Relaxed structures: Mg3PAs

Biaxial strain was applied to Mg3PAs in the (100) plane. Positive strain is tensile. Indices refer to the conventional cell of the ordered crystal (Cmme). On the cubic axes of the simpler crystal in which P and As aren't told apart, (100) is of the type {110}. The atoms and the rest of the lattice relaxed, so that the only stress is the imposed one.

Mg3PAs (Cmme), -1% biaxial strain in the (100) plane, relaxed in PBE (VASP):
{"group": "Cmme", "cell": {"a": 8.578, "b": 8.68, "c": 6.054}, "sites": [["As", "4f", 0.25, 0.25, 0.5], ["Mg", "4g", 0, 0.25, 0.2321], ["Mg", "8l", 0.25, 0, 0.2478], ["P", "4c", 0, 0, 0]]}

Mg3PAs (Cmme), -2% biaxial strain in the (100) plane, relaxed in PBE (VASP):
{"group": "Cmme", "cell": {"a": 8.593, "b": 8.629, "c": 5.993}, "sites": [["As", "4d", 0, 0, 0.5], ["Mg", "4g", 0, 0.25, 0.2357], ["Mg", "8l", 0.25, 0, 0.2466], ["P", "4e", 0.25, 0.25, 0]]}

Mg3PAs (Cmme), -3% biaxial strain in the (100) plane, relaxed in PBE (VASP):
{"group": "Cmme", "cell": {"a": 8.505, "b": 8.682, "c": 5.932}, "sites": [["As", "4d", 0, 0, 0.5], ["Mg", "4g", 0, 0.25, 0.2395], ["Mg", "8l", 0.25, 0, 0.2454], ["P", "4e", 0.25, 0.25, 0]]}

Mg3PAs (Cmme), -3% biaxial strain in the (100) plane, other dimensions held, relaxed in PBE (VASP):
{"group": "Cmme", "cell": {"a": 8.505, "b": 8.529, "c": 5.932}, "sites": [["As", "4d", 0, 0, 0.5], ["Mg", "4g", 0, 0.25, 0.2358], ["Mg", "8l", 0.25, 0, 0.2465], ["P", "4e", 0.25, 0.25, 0]]}
